Magnetic moments of LiAgNi2O4 (P63/mmc)

The starting structure is that of AgCoO2 (P63/mmc), with Co replaced by Ni, and the Ag on one of its sites replaced by Li.

VASP relaxed the atoms and the lattice in PBE+U, with PBE PAW potentials (Li_sv, O, Ni_pv, Ag), a 520 eV cutoff, Gaussian smearing of 0.05 eV, U = 6.2 eV on Ni d and 9×9×1 k-points along the computed cell's own vectors. r2SCAN was run once at that geometry, with no U, from the same starting spins. The spins are collinear and spin–orbit coupling is left out, so no moment has an orbital part. An atom's moment is the part within a sphere round it, so the atoms' moments needn't add up to the cell's. In a test, such moments on V to Ni lay typically 0.2 to 0.4 μB from measured ordered moments. In a test, a search of spin orders like the one below ended with antiparallel spins for three in four known antiferromagnets, and with parallel ones for seven in eight ferromagnets.

Computing times, on virtual CPUs of a shared Intel Xeon server
Method | k-points | Work | Runs | Total CPU time
PBE+U (VASP) | 9×9×1 | 1 cell of 16 atoms, relaxed | 8 | 2.7 h
r2SCAN (VASP) | 9×9×1 | 1 cell of 16 atoms, fixed geometry | 1 | 16 min
A total includes any relaxation, mostly from another method's geometry, and further runs for band edges, spin states, other properties or references, whose cells and meshes can differ.

A machine-learned potential finds that the relaxed structure, once disturbed, distorts and gains about 94 meV per atom or more. In a metal, r2SCAN tends to overstate moments. The PBE+U formation energy is against the pure elements, each relaxed by the same method but with no U on Ni. It includes the fitted corrections of Wang et al. (2021) that the Materials Project uses: −0.687 eV for each O and −2.541 eV for each Ni. In a test on known compounds, such values lay typically 0.05 eV per atom from measured enthalpies, and over 0.18 in one case of ten. It doesn't show whether the crystal is stable against other compounds.

Property | Method and value
Net spin moment of the 16-atom cell | PBE+U gives 4.00 μB, r2SCAN gives 4.00 μB
Formation energy | PBE+U gives −1.070 eV/atom
Volume | PBE+U gives 11.35 Å³ per atom

In PBE+U the state given has parallel spins, and no gap or one of under 0.1 eV. Its spins started with sizes of 1 μB on Ni. The crystal was first relaxed from a start with parallel spins, and one other pattern of signs was then tried at that geometry. The first state is the one given. The other had antiparallel spins that cancel, and lay 18 meV per atom of Ni above it. An order that wasn't tried may lie lower. The relaxation kept the symmetry of the atoms and their starting spins. Any distortions of under 0.02 Å were then averaged out.

The crystal is hexagonal (P63/mmc). Its 16-atom cell in JSON:
{"lattice_angstrom": [[2.9909, 0.0, 0.0], [-1.4954, 2.5902, 0.0], [0.0, 0.0, 23.439]], "species": ["Li", "Li", "O", "O", "O", "O", "O", "O", "O", "O", "Ni", "Ni", "Ni", "Ni", "Ag", "Ag"], "fractional": [[0.6667, 0.3333, 0.25], [0.3333, 0.6667, 0.75], [0.0, 0.0, 0.4126], [0.0, 0.0, 0.5874], [0.0, 0.0, 0.9126], [0.0, 0.0, 0.0874], [0.6667, 0.3333, 0.3256], [0.3333, 0.6667, 0.6744], [0.3333, 0.6667, 0.8256], [0.6667, 0.3333, 0.1744], [0.3333, 0.6667, 0.3688], [0.6667, 0.3333, 0.6312], [0.6667, 0.3333, 0.8688], [0.3333, 0.6667, 0.1312], [0.0, 0.0, 0.5], [0.0, 0.0, 0.0]]}

Spin moments in μB, in the same order of atoms:
PBE+U: 0.00 0.00 −0.19 −0.19 −0.19 −0.19 −0.17 −0.17 −0.17 −0.17 1.47 1.47 1.47 1.47 −0.13 −0.13
r2SCAN: 0.00 0.00 −0.04 −0.04 −0.04 −0.04 −0.01 −0.01 −0.01 −0.01 1.07 1.07 1.07 1.07 −0.06 −0.06